Relaxed structures: Cd2Zn3S2Se3

In Cd2Zn3S2Se3, a fraction x of the S atoms was replaced by Te. Every composition used one cell of 20 atoms with 4 of these sites, and the atoms and the lattice relaxed.

Cd2Zn3S2Se3 (Cm), relaxed in PBEsol (VASP):
{"group": "Cm", "cell": {"a": 6.97, "b": 4.032, "c": 16.751, "beta": 97.93}, "sites": [["Cd", "2a", 0.198, 0, 0.5961], ["Cd", "2a", 0.3985, 0, 0.1955], ["S", "2a", 0.2506, 0.5, 0.2513], ["S", "2a", 0.348, 0, 0.0435], ["Se", "2a", 0.054, 0.5, 0.6634], ["Se", "2a", 0.1464, 0, 0.4385], ["Se", "2a", 0.4525, 0.5, 0.8571], ["Zn", "2a", 0.0016, 0, 0.0043], ["Zn", "2a", 0.1033, 0.5, 0.8097], ["Zn", "2a", 0.297, 0.5, 0.3905]]}

Cd2Zn3S2Se3 (Cm), relaxed in N12 (VASP):
{"group": "Cm", "cell": {"a": 6.982, "b": 4.036, "c": 16.759, "beta": 97.95}, "sites": [["Cd", "2a", 0.1995, 0, 0.5965], ["Cd", "2a", 0.3992, 0, 0.1959], ["S", "2a", 0.2508, 0.5, 0.2506], ["S", "2a", 0.3481, 0, 0.0441], ["Se", "2a", 0.0551, 0.5, 0.6632], ["Se", "2a", 0.1452, 0, 0.4384], ["Se", "2a", 0.4521, 0.5, 0.8574], ["Zn", "2a", 0.0018, 0, 0.0045], ["Zn", "2a", 0.1028, 0.5, 0.8099], ["Zn", "2a", 0.2955, 0.5, 0.3897]]}

Cd4Zn6TeS3Se6 (Pm), relaxed in N12 (VASP):
{"group": "Pm", "cell": {"a": 7.075, "b": 4.092, "c": 16.918, "beta": 97.94}, "sites": [["Cd", "1a", 0.6026, 0, 0.8028], ["Cd", "1a", 0.799, 0, 0.4054], ["Cd", "1b", 0.0952, 0.5, 0.7896], ["Cd", "1b", 0.3044, 0.5, 0.401], ["S", "1a", 0.2539, 0, 0.7427], ["S", "1a", 0.6508, 0, 0.9559], ["S", "1b", 0.742, 0.5, 0.7452], ["Se", "1a", 0.0454, 0, 0.1509], ["Se", "1a", 0.4477, 0, 0.3365], ["Se", "1a", 0.8539, 0, 0.5621], ["Se", "1b", 0.3534, 0.5, 0.5578], ["Se", "1b", 0.5539, 0.5, 0.1466], ["Se", "1b", 0.9466, 0.5, 0.343], ["Te", "1b", 0.1516, 0.5, 0.9542], ["Zn", "1a", 0.2059, 0, 0.6053], ["Zn", "1a", 0.3973, 0, 0.1902], ["Zn", "1a", 0.9768, 0, 0.0052], ["Zn", "1b", 0.5221, 0.5, 0.0007], ["Zn", "1b", 0.6987, 0.5, 0.6065], ["Zn", "1b", 0.8987, 0.5, 0.1986]]}

Cd4Zn6TeS3Se6 (Pm), relaxed in r2SCAN (VASP):
{"group": "Pm", "cell": {"a": 7.107, "b": 4.112, "c": 17.021, "beta": 97.87}, "sites": [["Cd", "1a", 0.6012, 0, 0.8045], ["Cd", "1a", 0.799, 0, 0.406], ["Cd", "1b", 0.0945, 0.5, 0.7886], ["Cd", "1b", 0.3024, 0.5, 0.4002], ["S", "1a", 0.2536, 0, 0.7411], ["S", "1a", 0.6529, 0, 0.9575], ["S", "1b", 0.7399, 0.5, 0.7456], ["Se", "1a", 0.0478, 0, 0.1508], ["Se", "1a", 0.4478, 0, 0.3363], ["Se", "1a", 0.8517, 0, 0.5626], ["Se", "1b", 0.3518, 0.5, 0.5569], ["Se", "1b", 0.5553, 0.5, 0.1472], ["Se", "1b", 0.9447, 0.5, 0.342], ["Te", "1b", 0.1536, 0.5, 0.9537], ["Zn", "1a", 0.2037, 0, 0.6037], ["Zn", "1a", 0.3996, 0, 0.191], ["Zn", "1a", 0.9798, 0, 0.0054], ["Zn", "1b", 0.524, 0.5, 0.0021], ["Zn", "1b", 0.6964, 0.5, 0.6073], ["Zn", "1b", 0.9001, 0.5, 0.1977]]}

Cd2Zn3TeSSe3 (Pm), relaxed in N12 (VASP):
{"group": "Pm", "cell": {"a": 7.143, "b": 4.142, "c": 17.16, "beta": 97.75}, "sites": [["Cd", "1a", 0.5861, 0, 0.8176], ["Cd", "1a", 0.7999, 0, 0.3991], ["Cd", "1b", 0.1213, 0.5, 0.7922], ["Cd", "1b", 0.2976, 0.5, 0.398], ["S", "1a", 0.2561, 0, 0.7389], ["S", "1a", 0.6512, 0, 0.9666], ["Se", "1a", 0.0473, 0, 0.1504], ["Se", "1a", 0.4455, 0, 0.338], ["Se", "1a", 0.8543, 0, 0.5538], ["Se", "1b", 0.3468, 0.5, 0.5527], ["Se", "1b", 0.553, 0.5, 0.1523], ["Se", "1b", 0.9447, 0.5, 0.3386], ["Te", "1b", 0.1569, 0.5, 0.9559], ["Te", "1b", 0.7424, 0.5, 0.7454], ["Zn", "1a", 0.2056, 0, 0.6019], ["Zn", "1a", 0.3964, 0, 0.1943], ["Zn", "1a", 0.9812, 0, 0.0059], ["Zn", "1b", 0.5211, 0.5, 0.0095], ["Zn", "1b", 0.6931, 0.5, 0.5929], ["Zn", "1b", 0.8994, 0.5, 0.1958]]}

Cd2Zn3TeSSe3 (Pm), relaxed in r2SCAN (VASP):
{"group": "Pm", "cell": {"a": 7.167, "b": 4.162, "c": 17.266, "beta": 97.65}, "sites": [["Cd", "1a", 0.5837, 0, 0.8184], ["Cd", "1a", 0.7996, 0, 0.3995], ["Cd", "1b", 0.1195, 0.5, 0.7926], ["Cd", "1b", 0.2988, 0.5, 0.3979], ["S", "1a", 0.2544, 0, 0.7384], ["S", "1a", 0.6519, 0, 0.9672], ["Se", "1a", 0.0485, 0, 0.1506], ["Se", "1a", 0.4457, 0, 0.3369], ["Se", "1a", 0.854, 0, 0.554], ["Se", "1b", 0.3465, 0.5, 0.5525], ["Se", "1b", 0.5545, 0.5, 0.152], ["Se", "1b", 0.9449, 0.5, 0.3385], ["Te", "1b", 0.1576, 0.5, 0.9563], ["Te", "1b", 0.7398, 0.5, 0.745], ["Zn", "1a", 0.2046, 0, 0.6016], ["Zn", "1a", 0.3985, 0, 0.1935], ["Zn", "1a", 0.9816, 0, 0.0064], ["Zn", "1b", 0.5225, 0.5, 0.0095], ["Zn", "1b", 0.693, 0.5, 0.5927], ["Zn", "1b", 0.9006, 0.5, 0.1965]]}

Cd4Zn6Te3SSe6 (Pm), relaxed in N12 (VASP):
{"group": "Pm", "cell": {"a": 7.228, "b": 4.181, "c": 17.435, "beta": 97.79}, "sites": [["Cd", "1a", 0.6142, 0, 0.8246], ["Cd", "1a", 0.7957, 0, 0.3967], ["Cd", "1b", 0.1036, 0.5, 0.8047], ["Cd", "1b", 0.298, 0.5, 0.3918], ["S", "1a", 0.6565, 0, 0.9706], ["Se", "1a", 0.048, 0, 0.1548], ["Se", "1a", 0.4457, 0, 0.3342], ["Se", "1a", 0.8468, 0, 0.5496], ["Se", "1b", 0.3469, 0.5, 0.5443], ["Se", "1b", 0.5549, 0.5, 0.1523], ["Se", "1b", 0.9434, 0.5, 0.339], ["Te", "1a", 0.2619, 0, 0.7382], ["Te", "1b", 0.1556, 0.5, 0.9645], ["Te", "1b", 0.7394, 0.5, 0.7431], ["Zn", "1a", 0.1967, 0, 0.587], ["Zn", "1a", 0.3977, 0, 0.1926], ["Zn", "1a", 0.9821, 0, 0.013], ["Zn", "1b", 0.5231, 0.5, 0.0112], ["Zn", "1b", 0.6907, 0.5, 0.5899], ["Zn", "1b", 0.8991, 0.5, 0.1981]]}

Cd4Zn6Te3SSe6 (Pm), relaxed in r2SCAN (VASP):
{"group": "Pm", "cell": {"a": 7.255, "b": 4.201, "c": 17.517, "beta": 97.79}, "sites": [["Cd", "1a", 0.6095, 0, 0.8239], ["Cd", "1a", 0.7967, 0, 0.3964], ["Cd", "1b", 0.101, 0.5, 0.8055], ["Cd", "1b", 0.2992, 0.5, 0.3918], ["S", "1a", 0.6564, 0, 0.9708], ["Se", "1a", 0.0491, 0, 0.1549], ["Se", "1a", 0.4464, 0, 0.3338], ["Se", "1a", 0.8474, 0, 0.5491], ["Se", "1b", 0.3479, 0.5, 0.5442], ["Se", "1b", 0.5561, 0.5, 0.1525], ["Se", "1b", 0.9442, 0.5, 0.3384], ["Te", "1a", 0.2568, 0, 0.7377], ["Te", "1b", 0.1563, 0.5, 0.9654], ["Te", "1b", 0.7371, 0.5, 0.7427], ["Zn", "1a", 0.197, 0, 0.5868], ["Zn", "1a", 0.3994, 0, 0.1928], ["Zn", "1a", 0.982, 0, 0.0132], ["Zn", "1b", 0.5246, 0.5, 0.0116], ["Zn", "1b", 0.6924, 0.5, 0.5902], ["Zn", "1b", 0.9004, 0.5, 0.1979]]}

Cd2Zn3Te2Se3 (Cm), relaxed in PBEsol (VASP):
{"group": "Cm", "cell": {"a": 7.294, "b": 4.234, "c": 17.578, "beta": 97.86}, "sites": [["Cd", "2a", 0.2019, 0, 0.6062], ["Cd", "2a", 0.3966, 0, 0.1926], ["Se", "2a", 0.0541, 0.5, 0.661], ["Se", "2a", 0.1511, 0, 0.4548], ["Se", "2a", 0.4473, 0.5, 0.8404], ["Te", "2a", 0.2549, 0.5, 0.2647], ["Te", "2a", 0.3452, 0, 0.0336], ["Zn", "2a", 0.1007, 0.5, 0.8009], ["Zn", "2a", 0.3046, 0.5, 0.4157], ["Zn", "2a", 0.4936, 0.5, 0.9802]]}

Cd2Zn3Te2Se3 (Cm), relaxed in N12 (VASP):
{"group": "Cm", "cell": {"a": 7.334, "b": 4.245, "c": 17.585, "beta": 97.95}, "sites": [["Cd", "2a", 0.2018, 0, 0.6062], ["Cd", "2a", 0.3973, 0, 0.1937], ["Se", "2a", 0.0534, 0.5, 0.6606], ["Se", "2a", 0.1529, 0, 0.4547], ["Se", "2a", 0.4457, 0.5, 0.8407], ["Te", "2a", 0.2545, 0.5, 0.2641], ["Te", "2a", 0.3451, 0, 0.034], ["Zn", "2a", 0.0987, 0.5, 0.8005], ["Zn", "2a", 0.3064, 0.5, 0.4145], ["Zn", "2a", 0.4941, 0.5, 0.9809]]}

Cd2Zn3Te2Se3 (Cm), relaxed in r2SCAN (VASP):
{"group": "Cm", "cell": {"a": 7.362, "b": 4.257, "c": 17.685, "beta": 97.96}, "sites": [["Cd", "2a", 0.2014, 0, 0.6063], ["Cd", "2a", 0.396, 0, 0.1931], ["Se", "2a", 0.0533, 0.5, 0.6612], ["Se", "2a", 0.1503, 0, 0.4549], ["Se", "2a", 0.4483, 0.5, 0.8405], ["Te", "2a", 0.2534, 0.5, 0.2647], ["Te", "2a", 0.3462, 0, 0.0334], ["Zn", "2a", 0.102, 0.5, 0.8007], ["Zn", "2a", 0.3036, 0.5, 0.4149], ["Zn", "2a", 0.4954, 0.5, 0.9803]]}
